Magnetic moments of Fe8Ni4P5 (I4/m)

The starting structure is that of Ni12P5 (I4/m), with the Ni on one of its sites replaced by Fe.

VASP relaxed the atoms and the lattice in PBE, with PBE PAW potentials (P, Fe_pv, Ni_pv), a 520 eV cutoff, Gaussian smearing of 0.1 eV and 6×6×6 k-points along the computed cell's own vectors. The spins are collinear and spin–orbit coupling is left out, so no moment has an orbital part. An atom's moment is the part within a sphere round it, so the atoms' moments needn't add up to the cell's. In a test, such moments on V to Ni lay typically 0.2 to 0.4 μB from measured ordered moments. In a test, a search of spin orders like the one below ended with antiparallel spins for three in four known antiferromagnets, and with parallel ones for seven in eight ferromagnets.

Computing times, on virtual CPUs of a shared server
Method | k-points | Work | Runs | Total CPU time
PBE (VASP) | 6×6×6 | 1 cell of 17 atoms, relaxed | 5 | 14 h
A total includes any relaxation, mostly from another method's geometry, and further runs for band edges, spin states, other properties or references, whose cells and meshes can differ.

The PBE formation energy is against the pure elements, each relaxed by the same method, and has no fitted corrections. In a test on known compounds, such values lay typically 0.05 eV per atom from measured enthalpies, and over 0.18 in one case of ten. It doesn't show whether the crystal is stable against other compounds.

Property | Method and value
Net spin moment of the 17-atom cell | PBE gives 9.29 μB
Formation energy | PBE gives −0.387 eV/atom
Volume | PBE gives 10.99 Å³ per atom

In PBE the state given has parallel spins, and no gap or one of under 0.1 eV. Its spins started with sizes of 3 μB on Fe and 1.5 μB on Ni. The crystal was first relaxed from a start with parallel spins, and two other patterns of signs were then tried at that geometry. The first state is the one given. The nearest other had antiparallel spins that cancel, and lay 79 meV per atom of Fe above it. An order that wasn't tried may lie lower. The relaxation kept the symmetry of the atoms and their starting spins. Any distortions of under 0.02 Å were then averaged out.

The crystal is tetragonal, I4/m (No. 87), with a = 8.511 Å, c = 5.156 Å. These and the sites are of the conventional cell, and the computed one has 17 atoms.

Element | Site | Position | Spin moment in PBE (μB)
P | 2a | 0, 0, 0 | −0.07
P | 8h | 0.1965, 0.4082, 0 | −0.05
Fe | 16i | 0.1167, 0.1820, 0.2458 | 1.13
Ni | 8h | 0.3622, 0.0668, 0 | 0.17